HfTiSSe3 (Pm)

The starting structure is that of HfSe2 (P-3m1), with 1/4 of the Se replaced by S and 1/2 of the Hf replaced by Ti in one ordered arrangement.

The geometry is from PBE+D3(BJ) (VASP, 450 eV cutoff) under symmetry constraints. Single-point runs followed with r2SCAN+rVV10 (VASP).

Computing times, on virtual CPUs of a shared server
Method | k-points | Work | Runs | Total CPU time
PBE+D3(BJ) (VASP) | 8×3×1 or 4×8×4 | 3 cells of 12 to 24 atoms, relaxed | 16 | 2.3 h
r2SCAN+rVV10 (VASP) | 8×3×1 or 4×8×4 | 3 cells of 12 to 24 atoms, fixed geometry | 5 | 4.3 h
This crystal was computed as one of a series. A total includes any relaxation, mostly from another method's geometry, and further runs for band edges, spin states, other properties or references, whose cells and meshes can differ.

The formation energy's elemental references include the S8 molecule. The density of states is a broadened average over interpolated bands, and can be 20% or more from the value at the Fermi level itself.

The crystal is monoclinic (Pm). Its primitive cell in extended XYZ format, in Å:
12
Lattice="8.5514 0 -0.1241 0 3.5742 0 -0.2742 0 8.554" pbc="T T T"
S 4.373 0 6.036
S 2.245 1.787 8.059
Ti 6.346 0 2.051
Ti 1.972 0 6.43
Se 5.973 1.787 0.25
Se 3.807 0 2.336
Se 0.366 0 1.916
Se 1.54 1.787 4.613
Se 6.745 1.787 3.849
Se 7.949 0 6.534
Hf 0.058 1.787 0.007
Hf 4.15 1.787 4.283

Method | Formation energy (eV/atom) | Volume per atom (Å³) | Density of states within 0.4 eV of E_F (states/eV per atom)
PBE+D3(BJ) | −1.290 | 21.78 | 0.23
r2SCAN+rVV10 | n/a | n/a | 0.16

It has no band gap in PBE+D3(BJ), and the states at the Fermi level are mainly Ti d and Se p.